Relaxed structures: Ga6Al2N5P3

One point defect at a time was put into Ga6Al2N5P3: Ga interstitial; Cu interstitial. The perfect cell has 32 atoms. Its lattice was held, and the atoms relaxed.

Ga6Al2N5P3 (Cm), relaxed in r2SCAN:
{"group": "Cm", "cell": {"a": 12.768, "b": 3.409, "c": 11.79, "beta": 117.78}, "sites": [["Al", "2a", 0.22, 0.5, 0.6899], ["Al", "2a", 0.4985, 0, 0.3943], ["Ga", "2a", 0.0147, 0, 0.6729], ["Ga", "2a", 0.0214, 0, 0.1939], ["Ga", "2a", 0.0244, 0.5, 0.9332], ["Ga", "2a", 0.2294, 0, 0.4537], ["Ga", "2a", 0.2375, 0, 0.9498], ["Ga", "2a", 0.2594, 0.5, 0.2144], ["N", "2a", 0.1685, 0.5, 0.5009], ["N", "2a", 0.187, 0, 0.7548], ["N", "2a", 0.1958, 0.5, 0.0156], ["N", "2a", 0.1974, 0, 0.266], ["N", "2a", 0.445, 0.5, 0.3078], ["P", "2a", 0.4302, 0.5, 0.8009], ["P", "2a", 0.4303, 0, 0.5394], ["P", "2a", 0.4405, 0, 0.0625]]}

Ga6Al2N5P3 (Cm), relaxed in PBEsol:
{"group": "Cm", "cell": {"a": 12.772, "b": 3.399, "c": 11.779, "beta": 117.74}, "sites": [["Al", "2a", 0.2183, 0.5, 0.689], ["Al", "2a", 0.4982, 0, 0.3934], ["Ga", "2a", 0.015, 0, 0.6739], ["Ga", "2a", 0.0225, 0, 0.1947], ["Ga", "2a", 0.0258, 0.5, 0.934], ["Ga", "2a", 0.229, 0, 0.4538], ["Ga", "2a", 0.2375, 0, 0.9494], ["Ga", "2a", 0.2596, 0.5, 0.2147], ["N", "2a", 0.1682, 0.5, 0.5008], ["N", "2a", 0.1872, 0, 0.7553], ["N", "2a", 0.1967, 0.5, 0.0158], ["N", "2a", 0.198, 0, 0.2664], ["N", "2a", 0.4444, 0.5, 0.3071], ["P", "2a", 0.4289, 0.5, 0.8006], ["P", "2a", 0.43, 0, 0.5392], ["P", "2a", 0.4405, 0, 0.0619]]}

A neutral Ga interstitial in Ga6Al2N5P3 (Cm), 32-atom cell, relaxed in r2SCAN:
33
Lattice="-6.3841 1.7046 -0.0415 0 6.8184 0 -0.8219 -1.7046 -10.4367" pbc="T T T"
Ga -1.603 3.411 -9.995
Ga -4.111 1.694 -9.945
Ga -4.14 5.127 -9.912
Ga -1.516 -0.022 -9.775
P -0.984 1.852 -8.458
P -0.984 4.94 -8.431
N -4.484 1.721 -7.963
N -4.522 5.109 -7.877
Al -5.291 3.436 -7.191
Al -5.233 6.802 -7.154
Ga -0.736 -0.011 -7.121
Ga -2.801 1.786 -7.063
Ga -2.803 5.038 -7.026
P -2.574 0.016 -5.622
P -2.453 3.398 -5.579
N -5.719 3.46 -5.21
N -5.754 6.777 -5.187
Ga -6.746 1.72 -4.674
Ga -6.746 5.108 -4.709
Al -4.166 3.417 -4.107
Al -4.228 6.812 -4.061
N -3.973 1.708 -3.225
N -3.951 5.112 -3.221
N -1.062 0.007 -2.746
N -1.047 3.405 -2.75
Ga -2.134 5.112 -2.281
Ga -2.114 1.709 -2.236
Ga -5.591 1.72 -2.06
Ga -5.584 5.096 -2.058
P -5.266 3.404 -0.669
P -5.255 6.821 -0.715
N -2.512 5.124 -0.258
N -2.42 1.695 -0.17

A neutral Ga interstitial in Ga6Al2N5P3 (Cm), 32-atom cell, relaxed in PBEsol:
33
Lattice="-6.386 1.6997 -0.0459 0 6.7986 0 -0.8293 -1.6997 -10.4317" pbc="T T T"
Ga -1.633 3.402 -10.02
Ga -4.127 1.687 -9.937
Ga -4.151 5.115 -9.905
Ga -1.532 -0.024 -9.752
P -0.961 1.873 -8.462
P -0.952 4.895 -8.433
N -4.488 1.716 -7.958
N -4.505 5.095 -7.885
Al -5.271 3.433 -7.183
Ga -0.722 -0.012 -7.133
Ga -2.787 1.783 -7.076
Al -5.206 6.779 -7.145
Ga -2.778 5.016 -7.036
P -2.578 0.014 -5.623
P -2.463 3.384 -5.568
N -5.735 3.441 -5.214
N -5.767 6.769 -5.193
Ga -6.755 5.094 -4.714
Ga -0.381 0.017 -4.623
Al -4.181 3.404 -4.1
Al -4.24 6.797 -4.054
N -3.972 1.704 -3.214
N -3.96 5.097 -3.222
N -1.08 0.007 -2.739
N -1.062 3.396 -2.75
Ga -2.15 5.096 -2.288
Ga -2.125 1.706 -2.23
Ga -5.608 1.718 -2.063
Ga -5.601 5.08 -2.064
P -5.277 3.395 -0.661
P -5.257 6.801 -0.716
N -2.54 5.109 -0.27
N -2.427 1.691 -0.167

A neutral Cu interstitial in Ga6Al2N5P3 (Cm), 32-atom cell, relaxed in r2SCAN:
33
Lattice="-6.3841 1.7046 -0.0415 0 6.8184 0 -0.8219 -1.7046 -10.4367" pbc="T T T"
Ga -4.11 1.695 -9.935
Ga -1.566 3.42 -9.905
Ga -4.137 5.122 -9.918
Ga -1.492 -0.016 -9.747
P -1.004 1.813 -8.424
P -0.988 4.994 -8.398
N -4.534 1.716 -7.923
N -4.546 5.107 -7.884
Al -5.33 3.414 -7.205
Al -5.285 6.82 -7.171
Cu -0.91 -0.001 -7.142
Ga -2.817 1.769 -7.044
Ga -2.816 5.052 -7.029
P -2.568 0.007 -5.628
P -2.438 3.405 -5.59
N -5.707 3.441 -5.23
N -5.726 6.791 -5.206
Ga -6.748 1.713 -4.764
Ga -6.735 5.109 -4.724
Al -4.145 3.414 -4.117
Al -4.191 6.814 -4.068
N -3.952 1.709 -3.22
N -3.946 5.109 -3.218
N -1.028 0.006 -2.802
N -1.034 3.404 -2.75
Ga -2.117 5.112 -2.275
Ga -2.099 1.705 -2.239
Ga -5.579 1.719 -2.069
Ga -5.57 5.099 -2.047
P -5.261 3.4 -0.672
P -5.258 6.827 -0.708
N -2.402 1.69 -0.161
N -2.468 5.126 -0.235

A neutral Cu interstitial in Ga6Al2N5P3 (Cm), 32-atom cell, relaxed in PBEsol:
33
Lattice="-6.386 1.6997 -0.0459 0 6.7986 0 -0.8293 -1.6997 -10.4317" pbc="T T T"
Ga -4.121 1.687 -9.928
Ga -1.587 3.414 -9.928
Ga -4.149 5.11 -9.907
Ga -1.504 -0.019 -9.728
P -0.989 1.831 -8.426
P -0.964 4.954 -8.391
N -4.54 1.712 -7.924
N -4.542 5.091 -7.887
Cu -0.933 0 -7.165
Al -5.325 3.405 -7.198
Al -5.27 6.801 -7.161
Ga -2.814 1.773 -7.053
Ga -2.807 5.029 -7.035
P -2.575 0.008 -5.628
P -2.44 3.393 -5.578
N -5.714 3.425 -5.232
N -5.731 6.778 -5.207
Ga -6.758 1.708 -4.77
Ga -6.736 5.094 -4.727
Al -4.152 3.401 -4.109
Al -4.199 6.797 -4.056
N -3.951 1.706 -3.211
N -3.95 5.093 -3.215
N -1.041 0.006 -2.804
N -1.043 3.394 -2.751
Ga -2.125 5.097 -2.282
Ga -2.105 1.7 -2.236
Ga -5.594 1.717 -2.077
Ga -5.582 5.081 -2.051
P -5.268 3.388 -0.664
P -5.256 6.809 -0.711
N -2.406 1.684 -0.156
N -2.487 5.111 -0.243
